Ti6W3NiPd2 (Immm)

This crystal was built from Ti2WNi (Fm-3m) by replacing 66.7% of the Ni by Pd in an ordered pattern.

How was it computed?
Structure relaxed by r2SCAN in our DFT code. Also run on that structure: optPBE-vdW (VASP). Relaxed separately: PBEsol (our DFT code) and the machine-learned potential SevenNet-l3i5.

Computing times, on virtual CPUs of a shared Intel Xeon server
Method | k-points | One run
r2SCAN (our DFT code) | 8×8×8 | 2.4 min on 2 CPUs
PBEsol (our DFT code) | 8×8×8 | 2.8 min on 1 CPU
optPBE-vdW (VASP) | 8×8×8 | not given
r2SCAN+rVV10 (our DFT code) | 8×8×8 | 1.7 min on 2 CPUs
SevenNet-l3i5 | n/a | under 1 s on 1 CPU
One run is the wall time to compute the 12-atom cell from scratch, at fixed geometry with those k-points, plus any analysis of its bands, orbitals and charges, which differs between methods.

The properties listed below are for a state with no moment on Ni. optPBE-vdW is a nonlocal van der Waals functional whose exchange was fitted to molecular dimers. The density of states is a broadened average over interpolated bands, and can be 20% or more from the value at the Fermi level itself.

Where are the atoms?
data_Ti6W3NiPd2
_symmetry_space_group_name_H-M 'Immm'
_symmetry_Int_Tables_number 71
_cell_length_a 4.41
_cell_length_b 6.24
_cell_length_c 13.222
_cell_angle_alpha 90
_cell_angle_beta 90
_cell_angle_gamma 90
loop_
_atom_site_label
_atom_site_fract_x
_atom_site_fract_y
_atom_site_fract_z
Ti1 0 0.2442 0.5
Ti2 0 0.2531 0.164
Ni1 0 0.5 0
Pd1 0.5 0 0.1665
W1 0 0 0
W2 0 0 0.334

What is known of its stability?
At 0 K, r2SCAN finds no imaginary vibration at the zone centre.

What does the calculation predict?
Property | r2SCAN | PBEsol | SevenNet-l3i5 | optPBE-vdW
Formation energy (eV/atom) | −0.242 | −0.271 | −0.337 | n/a
Volume per atom (Å³) | 15.16 | 14.84 | 15.45 | n/a
Bulk modulus (GPa) | n/a | 194 | 185 | n/a
Density of states within 0.4 eV of E_F (states/eV per atom) | 0.56 | 0.62 | n/a | 0.65
Shear modulus (GPa) | n/a | 84 | 42 | n/a
Debye temperature from elasticity (K) | n/a | 387 | 278 | n/a

It has no band gap in r2SCAN. The force field EAM disagrees on the volume per atom, giving 16.61 Å³.